Computed properties of PbCdSn2Te4 (Pmmm)

PbCdSn2Te4 was modelled from PbCdSn2Se4 (Pmmm; itself made from PbSnTe2 by substitution) by replacing Se by Te.

How was it computed?
Structure relaxed by r2SCAN in our DFT code. Relaxed separately: PBEsol (our DFT code), the machine-learned potential PET-MAD-S 1.6 and mBEEF (VASP).

Computing times, on virtual CPUs of a shared AMD EPYC server
Method | k-points | One run
r2SCAN (our DFT code) | 8×6×4 | 1.8 min on 1 CPU
PBEsol (our DFT code) | 8×6×4 | 78 s on 1 CPU
r2SCAN+rVV10 (our DFT code) | 8×6×4 | 1.7 min on 2 CPUs
mBEEF (VASP) | 8×6×4 | not given
HSE06 (our DFT code) | 8×6×4 | 52 s on 8 CPUs
PET-MAD-S 1.6 | n/a | under 1 s on 1 CPU
One run is the wall time to compute the 8-atom cell from scratch, at fixed geometry with those k-points, plus any analysis of its bands, orbitals and charges, which differs between methods.

mBEEF is a meta-GGA that was fitted to molecules, solids and adsorption together.

Where are the atoms?
The crystal is orthorhombic (Pmmm). Its primitive cell in fractional coordinates:
a, b, c = 4.465, 6.375, 8.94 Å; α, β, γ = 90°, 90°, 90°
Te 0 0.5 0
Te 0.5 0 0.2328
Te 0 0.5 0.5
Te 0.5 0 0.7672
Cd 0 0 0
Sn 0.5 0.5 0.2461
Sn 0.5 0.5 0.7539
Pb 0 0 0.5

Cd has 6 Te at 3.05 to 3.19 Å; Sn has 6 Te at 3.13 to 3.19 Å.

What is known of its stability?
At 0 K, r2SCAN finds it unstable, with imaginary vibration at the zone centre (down to 44i cm⁻¹).

What does the calculation predict?
Formation energy (eV/atom): r2SCAN gives −0.358, PBEsol gives −0.303, PET-MAD-S 1.6 gives −0.374, mBEEF gives −0.300
Volume per atom (Å³): r2SCAN gives 31.81, PBEsol gives 30.57, PET-MAD-S 1.6 gives 31.98, mBEEF gives 31.33
Bulk modulus (GPa): PBEsol gives 48
Shear modulus (GPa): PBEsol gives 24
Debye temperature from elasticity (K): PBEsol gives 194

It has no band gap in r2SCAN. It has none in HSE06 either.